Relaxed structures: InNbF6

In InNbF6, every In atom was replaced by K or Ga. Each began in the structure of InNbF6, and the atoms and the lattice relaxed within its symmetry.

InNbF6 (Fm-3m), relaxed in vdW-DF (SIESTA):
{"group": "Fm-3m", "cell": {"a": 9.374}, "sites": [["F", "24e", 0, 0, 0.2936], ["In", "4a", 0, 0, 0], ["Nb", "4b", 0, 0, 0.5]]}

KNbF6 (Fm-3m), relaxed in vdW-DF (SIESTA):
{"group": "Fm-3m", "cell": {"a": 9.088}, "sites": [["F", "24e", 0, 0, 0.2873], ["K", "4a", 0, 0, 0], ["Nb", "4b", 0, 0, 0.5]]}

GaNbF6 (Fm-3m), relaxed in vdW-DF (SIESTA):
{"group": "Fm-3m", "cell": {"a": 9.072}, "sites": [["F", "24e", 0, 0, 0.2867], ["Ga", "4a", 0, 0, 0], ["Nb", "4b", 0, 0, 0.5]]}
